Relaxed structures: Ru2Co4NiPt

Biaxial strain was applied to Ru2Co4NiPt in the (010) plane. Positive strain is tensile. Indices refer to the conventional cell of the ordered crystal (P2/m). The atoms and the rest of the lattice relaxed, so that the only stress is the imposed one.

Ru2Co4NiPt (P2/m), spin-polarized, relaxed in PBE (GPAW):
{"group": "P2/m", "cell": {"a": 4.462, "b": 2.608, "c": 8.652, "beta": 99.28}, "sites": [["Co", "1a", 0, 0, 0], ["Co", "1e", 0.5, 0.5, 0], ["Co", "2n", 0.246, 0.5, 0.2412], ["Ni", "1g", 0.5, 0, 0.5], ["Pt", "1f", 0, 0.5, 0.5], ["Ru", "2m", 0.2626, 0, 0.7602]]}

Ru2Co4NiPt (P2/m), -3% biaxial strain in the (010) plane, spin-polarized, relaxed in PBE (GPAW):
{"group": "P2/m", "cell": {"a": 4.328, "b": 2.67, "c": 8.393, "beta": 99.28}, "sites": [["Co", "1a", 0, 0, 0], ["Co", "1e", 0.5, 0.5, 0], ["Co", "2n", 0.2437, 0.5, 0.2408], ["Ni", "1g", 0.5, 0, 0.5], ["Pt", "1f", 0, 0.5, 0.5], ["Ru", "2m", 0.265, 0, 0.7607]]}

Ru2Co4NiPt (P2/m), -1.5% biaxial strain in the (010) plane, spin-polarized, relaxed in PBE (GPAW):
{"group": "P2/m", "cell": {"a": 4.395, "b": 2.637, "c": 8.523, "beta": 99.28}, "sites": [["Co", "1a", 0, 0, 0], ["Co", "1e", 0.5, 0.5, 0], ["Co", "2n", 0.2448, 0.5, 0.241], ["Ni", "1g", 0.5, 0, 0.5], ["Pt", "1f", 0, 0.5, 0.5], ["Ru", "2m", 0.2637, 0, 0.7606]]}

Ru2Co4NiPt (P2/m), +1.5% biaxial strain in the (010) plane, spin-polarized, relaxed in PBE (GPAW):
{"group": "P2/m", "cell": {"a": 4.529, "b": 2.582, "c": 8.782, "beta": 99.28}, "sites": [["Co", "1a", 0, 0, 0], ["Co", "1e", 0.5, 0.5, 0], ["Co", "2n", 0.2464, 0.5, 0.2412], ["Ni", "1g", 0.5, 0, 0.5], ["Pt", "1f", 0, 0.5, 0.5], ["Ru", "2m", 0.2618, 0, 0.7599]]}

Ru2Co4NiPt (P2/m), +3% biaxial strain in the (010) plane, spin-polarized, relaxed in PBE (GPAW):
{"group": "P2/m", "cell": {"a": 4.596, "b": 2.56, "c": 8.912, "beta": 99.28}, "sites": [["Co", "1a", 0, 0, 0], ["Co", "1e", 0.5, 0.5, 0], ["Co", "2n", 0.246, 0.5, 0.2408], ["Ni", "1g", 0.5, 0, 0.5], ["Pt", "1f", 0, 0.5, 0.5], ["Ru", "2m", 0.2614, 0, 0.7598]]}

Ru2Co4NiPt (P2/m), +3% biaxial strain in the (010) plane, other dimensions held, spin-polarized, relaxed in PBE (GPAW):
{"group": "P2/m", "cell": {"a": 4.596, "b": 2.608, "c": 8.912, "beta": 99.28}, "sites": [["Co", "1a", 0, 0, 0], ["Co", "1e", 0.5, 0.5, 0], ["Co", "2n", 0.2463, 0.5, 0.2407], ["Ni", "1g", 0.5, 0, 0.5], ["Pt", "1f", 0, 0.5, 0.5], ["Ru", "2m", 0.2614, 0, 0.7596]]}
